Relaxed structures: Hf3Zr2VN6

One point defect at a time was put into Hf3Zr2VN6: N vacancy (site 4 of 6); V vacancy; Hf vacancy (site 3 of 3). The perfect cell has 48 atoms. Its lattice was held, and the atoms relaxed.

Hf3Zr2VN6 (P4mm), spin-polarized, not the ground state, relaxed in r2SCAN:
{"group": "P4mm", "cell": {"a": 3.195, "c": 13.534}, "sites": [["Hf", "1a", 0, 0, 0.177], ["Hf", "1a", 0, 0, 0.8362], ["Hf", "1b", 0.5, 0.5, 0.6638], ["N", "1a", 0, 0, 0.006], ["N", "1a", 0, 0, 0.3309], ["N", "1a", 0, 0, 0.6656], ["N", "1b", 0.5, 0.5, 0.1714], ["N", "1b", 0.5, 0.5, 0.4985], ["N", "1b", 0.5, 0.5, 0.8277], ["V", "1b", 0.5, 0.5, 0.3359], ["Zr", "1a", 0, 0, 0.4877], ["Zr", "1b", 0.5, 0.5, 0.9991]]}

Hf3Zr2VN6 (P4mm), spin-polarized, not the ground state, relaxed in PBEsol:
{"group": "P4mm", "cell": {"a": 3.163, "c": 13.427}, "sites": [["Hf", "1a", 0, 0, 0.1758], ["Hf", "1a", 0, 0, 0.8351], ["Hf", "1b", 0.5, 0.5, 0.663], ["N", "1a", 0, 0, 0.0046], ["N", "1a", 0, 0, 0.3312], ["N", "1a", 0, 0, 0.6652], ["N", "1b", 0.5, 0.5, 0.1732], ["N", "1b", 0.5, 0.5, 0.4963], ["N", "1b", 0.5, 0.5, 0.8294], ["V", "1b", 0.5, 0.5, 0.3362], ["Zr", "1a", 0, 0, 0.4891], ["Zr", "1b", 0.5, 0.5, 0.0008]]}

A neutral N vacancy (site 4 of 6) in Hf3Zr2VN6 (P4mm), 48-atom cell, spin-polarized, not the ground state, relaxed in r2SCAN:
{"group": "I4mm", "cell": {"a": 6.39, "c": 27.067}, "sites": [["Hf", "2a", 0, 0, 0.4159], ["Hf", "2a", 0, 0, 0.9181], ["Hf", "4b", 0, 0.5, 0.4188], ["Hf", "8c", 0.2496, 0.2496, 0.3327], ["Hf", "8c", 0.25, 0.25, 0.1615], ["N", "2a", 0, 0, 0.002], ["N", "2a", 0, 0, 0.1642], ["N", "2a", 0, 0, 0.3348], ["N", "2a", 0, 0, 0.6642], ["N", "2a", 0, 0, 0.8348], ["N", "4b", 0, 0.5, 0.0012], ["N", "4b", 0, 0.5, 0.1638], ["N", "4b", 0, 0.5, 0.3359], ["N", "8c", 0.2487, 0.2487, 0.9168], ["N", "8c", 0.2495, 0.2495, 0.0842], ["N", "8c", 0.2498, 0.2498, 0.2476], ["V", "2a", 0, 0, 0.0827], ["V", "2a", 0, 0, 0.5856], ["V", "4b", 0, 0.5, 0.0818], ["Zr", "2a", 0, 0, 0.2501], ["Zr", "2a", 0, 0, 0.7494], ["Zr", "4b", 0, 0.5, 0.2499], ["Zr", "8c", 0.2466, 0.2466, 0.0054]]}

A neutral N vacancy (site 4 of 6) in Hf3Zr2VN6 (P4mm), 48-atom cell, spin-polarized, not the ground state, relaxed in PBEsol (doubtful):
{"group": "I4mm", "cell": {"a": 6.325, "c": 26.854}, "sites": [["Hf", "2a", 0, 0, 0.416], ["Hf", "2a", 0, 0, 0.9183], ["Hf", "4b", 0, 0.5, 0.4198], ["Hf", "8c", 0.2498, 0.2498, 0.1623], ["Hf", "8c", 0.25, 0.25, 0.3327], ["N", "2a", 0, 0, 0.0031], ["N", "2a", 0, 0, 0.1635], ["N", "2a", 0, 0, 0.3344], ["N", "2a", 0, 0, 0.664], ["N", "2a", 0, 0, 0.8347], ["N", "4b", 0, 0.5, 0.0021], ["N", "4b", 0, 0.5, 0.1628], ["N", "4b", 0, 0.5, 0.3358], ["N", "8c", 0.2495, 0.2495, 0.9169], ["N", "8c", 0.2498, 0.2498, 0.2478], ["N", "8c", 0.2499, 0.2499, 0.0841], ["V", "2a", 0, 0, 0.0829], ["V", "2a", 0, 0, 0.5865], ["V", "4b", 0, 0.5, 0.0803], ["Zr", "2a", 0, 0, 0.2497], ["Zr", "2a", 0, 0, 0.7493], ["Zr", "4b", 0, 0.5, 0.2493], ["Zr", "8c", 0.2469, 0.2469, 0.005]]}

A neutral V vacancy in Hf3Zr2VN6 (P4mm), 48-atom cell, spin-polarized, not the ground state, relaxed in r2SCAN:
{"group": "I4mm", "cell": {"a": 6.39, "c": 27.067}, "sites": [["Hf", "2a", 0, 0, 0.4167], ["Hf", "2a", 0, 0, 0.9185], ["Hf", "4b", 0, 0.5, 0.4186], ["Hf", "8c", 0.2474, 0.2474, 0.6602], ["Hf", "8c", 0.2498, 0.2498, 0.832], ["N", "2a", 0, 0, 0.0011], ["N", "2a", 0, 0, 0.1645], ["N", "2a", 0, 0, 0.3346], ["N", "2a", 0, 0, 0.4972], ["N", "2a", 0, 0, 0.6672], ["N", "2a", 0, 0, 0.837], ["N", "4b", 0, 0.5, 0.0015], ["N", "4b", 0, 0.5, 0.1638], ["N", "4b", 0, 0.5, 0.3362], ["N", "8c", 0.2334, 0.2334, 0.0843], ["N", "8c", 0.2497, 0.2497, 0.2468], ["N", "8c", 0.2499, 0.2499, 0.4175], ["V", "2a", 0, 0, 0.0823], ["V", "4b", 0, 0.5, 0.0822], ["Zr", "2a", 0, 0, 0.2498], ["Zr", "2a", 0, 0, 0.7511], ["Zr", "4b", 0, 0.5, 0.2501], ["Zr", "8c", 0.248, 0.248, 0.5075]]}

A neutral V vacancy in Hf3Zr2VN6 (P4mm), 48-atom cell, spin-polarized, not the ground state, relaxed in PBEsol:
{"group": "I4mm", "cell": {"a": 6.325, "c": 26.854}, "sites": [["Hf", "2a", 0, 0, 0.4169], ["Hf", "2a", 0, 0, 0.9195], ["Hf", "4b", 0, 0.5, 0.4187], ["Hf", "8c", 0.2478, 0.2478, 0.6605], ["Hf", "8c", 0.2498, 0.2498, 0.8324], ["N", "2a", 0, 0, 0.0024], ["N", "2a", 0, 0, 0.1635], ["N", "2a", 0, 0, 0.3338], ["N", "2a", 0, 0, 0.4978], ["N", "2a", 0, 0, 0.667], ["N", "2a", 0, 0, 0.8367], ["N", "4b", 0, 0.5, 0.0022], ["N", "4b", 0, 0.5, 0.1632], ["N", "4b", 0, 0.5, 0.3356], ["N", "8c", 0.2358, 0.2358, 0.0843], ["N", "8c", 0.2495, 0.2495, 0.4176], ["N", "8c", 0.2499, 0.2499, 0.7472], ["V", "2a", 0, 0, 0.0814], ["V", "4b", 0, 0.5, 0.0821], ["Zr", "2a", 0, 0, 0.2491], ["Zr", "2a", 0, 0, 0.7507], ["Zr", "4b", 0, 0.5, 0.2497], ["Zr", "8c", 0.2487, 0.2487, 0.5069]]}

A neutral Hf vacancy (site 3 of 3) in Hf3Zr2VN6 (P4mm), 48-atom cell, spin-polarized, not the ground state, relaxed in r2SCAN:
{"group": "I4mm", "cell": {"a": 6.39, "c": 27.067}, "sites": [["Hf", "2a", 0, 0, 0.0831], ["Hf", "2a", 0, 0, 0.5846], ["Hf", "2a", 0, 0, 0.9095], ["Hf", "4b", 0, 0.5, 0.0826], ["Hf", "4b", 0, 0.5, 0.4119], ["Hf", "8c", 0.2498, 0.2498, 0.6675], ["N", "2a", 0, 0, 0.167], ["N", "2a", 0, 0, 0.3328], ["N", "2a", 0, 0, 0.503], ["N", "2a", 0, 0, 0.6689], ["N", "2a", 0, 0, 0.8337], ["N", "2a", 0, 0, 0.9988], ["N", "4b", 0, 0.5, 0.1678], ["N", "4b", 0, 0.5, 0.3345], ["N", "4b", 0, 0.5, 0.4975], ["N", "8c", 0.2403, 0.2403, 0.915], ["N", "8c", 0.2495, 0.2495, 0.2518], ["N", "8c", 0.2496, 0.2496, 0.083], ["V", "8c", 0.2402, 0.2402, 0.3352], ["Zr", "2a", 0, 0, 0.2547], ["Zr", "2a", 0, 0, 0.7561], ["Zr", "4b", 0, 0.5, 0.2564], ["Zr", "8c", 0.2459, 0.2459, 0.496]]}

A neutral Hf vacancy (site 3 of 3) in Hf3Zr2VN6 (P4mm), 48-atom cell, spin-polarized, not the ground state, relaxed in PBEsol:
{"group": "I4mm", "cell": {"a": 6.325, "c": 26.854}, "sites": [["Hf", "2a", 0, 0, 0.0826], ["Hf", "2a", 0, 0, 0.5841], ["Hf", "2a", 0, 0, 0.9087], ["Hf", "4b", 0, 0.5, 0.0822], ["Hf", "4b", 0, 0.5, 0.4118], ["Hf", "8c", 0.2497, 0.2497, 0.668], ["N", "2a", 0, 0, 0.1672], ["N", "2a", 0, 0, 0.338], ["N", "2a", 0, 0, 0.5018], ["N", "2a", 0, 0, 0.6689], ["N", "2a", 0, 0, 0.8334], ["N", "2a", 0, 0, 0.9973], ["N", "4b", 0, 0.5, 0.1679], ["N", "4b", 0, 0.5, 0.3344], ["N", "4b", 0, 0.5, 0.4972], ["N", "8c", 0.2437, 0.2437, 0.9131], ["N", "8c", 0.2496, 0.2496, 0.2533], ["N", "8c", 0.2499, 0.2499, 0.0832], ["V", "8c", 0.2245, 0.2245, 0.3354], ["Zr", "2a", 0, 0, 0.2537], ["Zr", "2a", 0, 0, 0.7563], ["Zr", "4b", 0, 0.5, 0.2565], ["Zr", "8c", 0.247, 0.247, 0.4959]]}
